Relaxed structures: Co2Cu5

Films of Co2Cu5 with (100) faces were cut to different thicknesses. Each has the bulk's composition, and bare surfaces. Indices refer to the conventional cell of the ordered crystal (C2/m). On the cubic axes of the simpler crystal in which Co and Cu aren't told apart, (100) is of the type {221}. The in-plane lattice was held at the bulk's, and all atoms relaxed.

The (100) surface of Co2Cu5 (C2/m), 4.1 Å film, spin-polarized, relaxed in PBEsol:
7
Lattice="2.4808 0 0 0 7.6113 0 0 0 16.5064" pbc="T T F"
Cu 0 0.933 6.661
Co 1.24 2.983 7.235
Cu 0 5.124 7.474
Cu 1.24 7.172 8.253
Cu 0 1.608 9.033
Co 1.24 3.749 9.271
Cu 0 5.799 9.846

The (100) surface of Co2Cu5 (C2/m), 4.1 Å film, spin-polarized, relaxed in r2SCAN:
7
Lattice="2.4953 0 0 0 7.6908 0 0 0 16.5064" pbc="T T F"
Cu 0 0.907 6.631
Co 1.248 2.994 7.197
Cu 0 5.176 7.495
Cu 1.248 7.247 8.253
Cu 0 1.626 9.011
Co 1.248 3.808 9.31
Cu 0 5.895 9.876

The (100) surface of Co2Cu5 (C2/m), 8.2 Å film, spin-polarized, relaxed in PBEsol:
14
Lattice="2.4808 0 0 0 7.6113 0 0 0 20.6004" pbc="T T F"
Cu 0 0.97 6.558
Co 1.24 2.989 7.247
Cu 0 5.063 7.618
Cu 1.24 7.147 8.146
Cu 0 1.599 8.9
Co 1.24 3.717 9.423
Cu 0 5.912 9.946
Cu 1.24 0.381 10.654
Co 0 2.576 11.177
Cu 1.24 4.694 11.701
Cu 0 6.757 12.454
Cu 1.24 1.23 12.983
Co 0 3.303 13.354
Cu 1.24 5.323 14.042

The (100) surface of Co2Cu5 (C2/m), 12.3 Å film, spin-polarized, relaxed in PBEsol:
21
Lattice="2.4808 0 0 0 7.6113 0 0 0 24.6945" pbc="T T F"
Cu 0 0.971 6.556
Co 1.24 3.002 7.235
Cu 0 5.067 7.629
Cu 1.24 7.148 8.151
Cu 0 1.621 8.882
Co 1.24 3.714 9.433
Cu 0 5.886 9.964
Cu 1.24 0.394 10.604
Co 0 2.572 11.188
Cu 1.24 4.634 11.764
Cu 0 6.732 12.347
Cu 1.24 1.219 12.93
Co 0 3.281 13.506
Cu 1.24 5.459 14.09
Cu 0 7.579 14.73
Co 1.24 2.139 15.261
Cu 0 4.232 15.812
Cu 1.24 6.316 16.543
Cu 0 0.786 17.066
Co 1.24 2.851 17.46
Cu 0 4.882 18.139

The (100) surface of Co2Cu5 (C2/m), 12.3 Å film, spin-polarized, relaxed in r2SCAN:
21
Lattice="2.4953 0 0 0 7.6908 0 0 0 24.6945" pbc="T T F"
Cu 0 0.942 6.52
Co 1.248 3.014 7.174
Cu 0 5.127 7.605
Cu 1.248 7.215 8.137
Cu 0 1.628 8.858
Co 1.248 3.776 9.421
Cu 0 5.971 9.952
Cu 1.248 0.399 10.596
Co 0 2.595 11.181
Cu 1.248 4.703 11.751
Cu 0 6.802 12.347
Cu 1.248 1.211 12.944
Co 0 3.319 13.514
Cu 1.248 5.515 14.098
Cu 0 7.634 14.742
Co 1.248 2.138 15.273
Cu 0 4.286 15.836
Cu 1.248 6.39 16.558
Cu 0 0.787 17.09
Co 1.248 2.9 17.52
Cu 0 4.972 18.174
